Mn3Co6Ga2Sb (P-3m1)

The starting structure is that of Co2MnGa (Fm-3m), with 1/3 of the Ga replaced by Sb in one ordered arrangement.

How was it computed?
We optimised the atoms and lattice with plane-wave PBE in our DFT code, keeping the symmetry. For comparison we relaxed it with the machine-learned potential PET-OMat-S.

Computing times, on virtual CPUs of a shared Intel Xeon (Granite Rapids) server
Method | k-points | One run
PBE (our DFT code) | 10×10×4 | 2.6 min on 4 CPUs
r2SCAN (VASP) | 10×10×4 | not given
PET-OMat-S | n/a | under 1 s on 1 CPU
One run is the wall time to compute the 12-atom cell from scratch, at fixed geometry with those k-points, plus any analysis of its bands, orbitals and charges, which differs between methods.

The density of states is a broadened average over interpolated bands, and can be 20% or more from the value at the Fermi level itself. The formation energy's elemental references include antiferromagnetic fcc Mn. Bulk Mn3Co6Ga2Sb was computed with parallel spins. At its relaxed geometry under PBE, one antiparallel start ends about 40 meV per magnetic atom higher, and no other order was tried.

Where are the atoms?
{"space_group": "P-3m1 (No. 164)", "abc_angstrom": [4.109, 4.109, 10.094], "angles": [90, 90, 120], "sites": [["Mn", "2d", 0.6667, 0.3333, 0.1772], ["Mn", "1b", 0, 0, 0.5], ["Co", "2d", 0.3333, 0.6667, 0.0887], ["Co", "2c", 0, 0, 0.2557], ["Co", "2d", 0.6667, 0.3333, 0.4186], ["Ga", "2d", 0.3333, 0.6667, 0.3373], ["Sb", "1a", 0, 0, 0]]}

What does the calculation predict?
Property | PBE | PET-OMat-S
Formation energy (eV/atom) | −0.181 | −0.202
Spin moment per atom (μB) | 1.18 | n/a
Volume per atom (Å³) | 12.30 | 12.26
Bulk modulus (GPa) | n/a | 183
Density of states within 0.4 eV of E_F (states/eV per atom) | 0.49 | n/a

It has no band gap in PBE, and the states at the Fermi level are mainly Co d and Mn d.

What is known of its stability?
At 0 K, PET-OMat-S finds no imaginary vibration in a supercell of 48 atoms.